Relaxed structures: Cu2GaAlO4

In Cu2GaAlO4, every Cu atom was replaced by Ag or In. Each began in the structure of Cu2GaAlO4, and the atoms and the lattice relaxed within its symmetry.

Ag2GaAlO4 (P-3m1), relaxed in PBE (VASP):
{"group": "P-3m1", "cell": {"a": 2.976, "c": 12.445}, "sites": [["Ag", "2d", "1/3", "2/3", 0.2534], ["Al", "1b", 0, 0, 0.5], ["Ga", "1a", 0, 0, 0], ["O", "2d", "1/3", "2/3", 0.0832], ["O", "2d", "1/3", "2/3", 0.4241]]}

In2GaAlO4 (P-3m1), relaxed in PBE (VASP):
{"group": "P-3m1", "cell": {"a": 2.987, "c": 13.164}, "sites": [["Al", "1b", 0, 0, 0.5], ["Ga", "1a", 0, 0, 0], ["In", "2d", "1/3", "2/3", 0.253], ["O", "2d", "1/3", "2/3", 0.0791], ["O", "2d", "1/3", "2/3", 0.4276]]}
